InHgCl2 (Cm)

This crystal was built from InHgBr2 (Cm) by replacing Br by Cl.

We optimised the atoms and lattice with plane-wave r2SCAN in our DFT code, keeping the symmetry. We then ran the hybrid HSE06 (our DFT code) and the hybrid r2SCAN0+SOC (our DFT code) on the result. For comparison we relaxed it with PBEsol (our DFT code).

Computing times, on virtual CPUs of a shared AMD EPYC server
Method | k-points | One run
r2SCAN (our DFT code) | 5×5×4 | 1.8 min on 1 CPU
PBEsol (our DFT code) | 5×5×4 | 60 s on 1 CPU
r2SCAN+D3(BJ) (our DFT code) | 5×5×4 | 46 s on 1 CPU
HSE06 (our DFT code) | 3×3×2 | 63 s on 1 CPU
r2SCAN0+SOC (our DFT code) | 3×3×2 | 3.8 min on 4 CPUs
One run is the wall time to compute the 8-atom cell from scratch, at fixed geometry with those k-points, plus any analysis of its bands, orbitals and charges, which differs between methods.

r2SCAN0 is a global hybrid on r2SCAN. r2SCAN0 typically makes a semiconductor's gap 0.7 eV too wide.

data_InHgCl2
_symmetry_space_group_name_H-M 'Cm'
_symmetry_Int_Tables_number 8
_cell_length_a 6.224
_cell_length_b 12.999
_cell_length_c 6.499
_cell_angle_alpha 90
_cell_angle_beta 97.93
_cell_angle_gamma 90
loop_
_atom_site_label
_atom_site_fract_x
_atom_site_fract_y
_atom_site_fract_z
Cl1 0.4795 0 0.9914
Cl2 0.0621 0 0.3671
Cl3 0.1023 0.3505 0.5191
In1 0.9355 0 0.8326
In2 0.4439 0 0.3554
Hg1 0.0053 0.2235 0.0058

Property | Method and value
Band gap (eV) | r2SCAN gives 1.17, HSE06 gives 1.37, PBEsol gives 0.60, r2SCAN0+SOC gives 2.03
Formation energy (eV/atom) | r2SCAN gives −0.880, PBEsol gives −0.707
Volume per atom (Å³) | r2SCAN gives 32.55, PBEsol gives 30.63
Bulk modulus (GPa) | PBEsol gives 9
Harmonic-mean electron mass (m_e) | r2SCAN gives 0.959, PBEsol gives 0.943
Harmonic-mean hole mass (m_e) | r2SCAN gives 0.24, PBEsol gives 0.17
Mean electronic permittivity | r2SCAN gives 4.98
Shear modulus (GPa) | PBEsol gives 4

In r2SCAN the gap is indirect; the valence edge is mainly Hg s. MS-PBEl in the program VASP has no result, as its relaxation didn't settle in 14 steps.

At 0 K, r2SCAN finds a vibration that is very soft or unstable, though PBEsol finds no imaginary vibration at the zone centre.